Tetragonal KMoO4 from first principles

This crystal was derived from KRuO4 (I41/a) by replacing Ru by Mo.

PBE: plane-wave DFT (Quantum ESPRESSO), gave the structure
PET-OMat-S: machine-learned potential, relaxed for itself

Computing times, on virtual CPUs of a shared server
Method | k-points | One run
PBE (Quantum ESPRESSO) | 6×6×6 | 97 s on 8 CPUs
r2SCAN (VASP) | 6×6×6 | not given
HSE06 (VASP) | 3×3×3 | not given
PET-OMat-S | n/a | under 1 s on 1 CPU
One run is the wall time to compute the 12-atom cell from scratch, at fixed geometry with those k-points, plus any analysis of its bands, orbitals and charges, which differs between methods.

A machine-learned potential finds that this structure, once disturbed, distorts and gains at least 21 meV per atom. The density of states is a broadened average over interpolated bands, and can be 20% or more from the value at the Fermi level itself. The orbitals' densities at the program's own Fermi level add up to more than the PBE density of states. Two such values in three are over 10% too low, and some by half.

Method | Formation energy (eV/atom) | Volume per atom (Å³) | Density of states within 0.4 eV of E_F (states/eV per atom)
PBE | −1.712 | 17.19 | 0.81
PET-OMat-S | n/a | 17.17 | n/a

It has no band gap in PBE, and the states at the Fermi level are mainly O p.

At 0 K, PET-OMat-S finds it unstable, with imaginary vibration at the zone centre (down to 132i cm⁻¹).

The crystal is tetragonal (I41/a). Its primitive cell in extended XYZ format, in Å:
12
Lattice="-5.8035 0 0 0 -5.8035 0 2.9018 2.9018 6.1251" pbc="T T T"
O -1.709 2.05 5.109
O -3.754 -1.193 2.046
O 1.709 -2.05 5.109
O -2.05 -4.611 2.046
O 1.709 0.852 4.079
O -4.952 -4.611 1.017
O -1.709 -0.852 4.079
O -0.852 -1.193 1.017
K -2.902 -2.902 0
K 0 -2.902 3.063
Mo 0 0 0
Mo -2.902 0 3.063